Relaxed structures: SrZn2InGa

One point defect at a time was put into SrZn2InGa: Zn vacancy; Zn-on-Sr antisite. The perfect cell has 25 atoms. Its lattice was held, and the atoms relaxed.

A neutral Zn vacancy in SrZn2InGa (I4mm), 25-atom cell, relaxed in r2SCAN:
24
Lattice="6.6341 2.2114 5.6461 2.2114 -6.6341 -5.6461 -2.2114 6.6341 -5.6461" pbc="T T T"
Zn 2.155 0.136 -8.709
Zn 0.176 2.23 -8.63
In 0 0 -7.049
Sr 2.166 -2.234 -5.639
Sr 2.214 2.183 -5.545
Ga 4.471 -4.343 -4.451
Ga 4.375 -0.08 -4.451
Ga 0 0 -4.287
Ga 4.476 4.391 -4.118
Ga -0.054 4.454 -4.118
Zn 4.48 2.076 -3.063
Zn 4.423 -2.211 -3.017
Zn 2.234 -0.06 -2.994
Zn 6.458 -0.019 -2.984
Zn -0.09 2.189 -2.964
In 2.229 2.395 -1.627
In 2.194 6.45 -1.627
In 2.287 -2.213 -1.307
In 6.559 -2.21 -1.307
Sr 0 0 -0.048
Sr 4.468 4.445 0.007
Sr 4.42 0.028 0.101
Zn 6.724 0.023 2.682
Zn 4.4 2.271 2.652

A neutral Zn vacancy in SrZn2InGa (I4mm), 25-atom cell, relaxed in PBEsol:
24
Lattice="6.5694 2.1898 5.6072 2.1898 -6.5694 -5.6072 -2.1898 6.5694 -5.6072" pbc="T T T"
Zn 2.142 0.208 -8.658
Zn 0.163 2.225 -8.569
In 0 0 -7.009
Sr 2.201 2.132 -5.561
Sr 2.083 -2.227 -5.518
Ga 4.42 -4.267 -4.472
Ga 4.339 -0.112 -4.472
Ga 0 0 -4.244
Ga 4.354 4.326 -4.039
Ga 0.026 4.433 -4.039
Zn 4.428 1.982 -3.051
Zn 4.38 -2.19 -2.985
Zn 6.406 -0.035 -2.962
Zn 2.242 0.065 -2.938
Zn -0.065 2.143 -2.923
In 2.227 2.691 -1.694
In 2.152 6.068 -1.694
In 2.258 -2.16 -1.301
In 6.501 -2.22 -1.301
Sr 0 0 -0.05
Sr 4.368 0.058 0.046
Sr 4.486 4.417 0.089
Zn 6.634 0.047 2.684
Zn 4.328 2.124 2.669

A neutral Zn-on-Sr antisite in SrZn2InGa (I4mm), 25-atom cell, relaxed in r2SCAN:
{"group": "I4", "cell": {"a": 9.89, "c": 11.292}, "sites": [["Ga", "2a", 0, 0, 0.3772], ["Ga", "8c", 0.0865, 0.708, 0.8895], ["In", "2a", 0, 0, 0.624], ["In", "8c", 0.0859, 0.7236, 0.1272], ["Sr", "8c", 0.0965, 0.6999, 0.5074], ["Zn", "2a", 0, 0, 0.8851], ["Zn", "4b", 0, 0.5, 0.2679], ["Zn", "8c", 0.1102, 0.2085, 0.7605], ["Zn", "8c", 0.1117, 0.2132, 0.2814]]}

A neutral Zn-on-Sr antisite in SrZn2InGa (I4mm), 25-atom cell, relaxed in PBEsol:
{"group": "I4", "cell": {"a": 9.793, "c": 11.214}, "sites": [["Ga", "2a", 0, 0, 0.3803], ["Ga", "8c", 0.0845, 0.709, 0.8883], ["In", "2a", 0, 0, 0.6262], ["In", "8c", 0.0833, 0.7299, 0.1254], ["Sr", "8c", 0.0948, 0.6995, 0.5083], ["Zn", "2a", 0, 0, 0.8913], ["Zn", "4b", 0, 0.5, 0.2654], ["Zn", "8c", 0.1117, 0.2125, 0.2844], ["Zn", "8c", 0.1124, 0.2108, 0.7579]]}
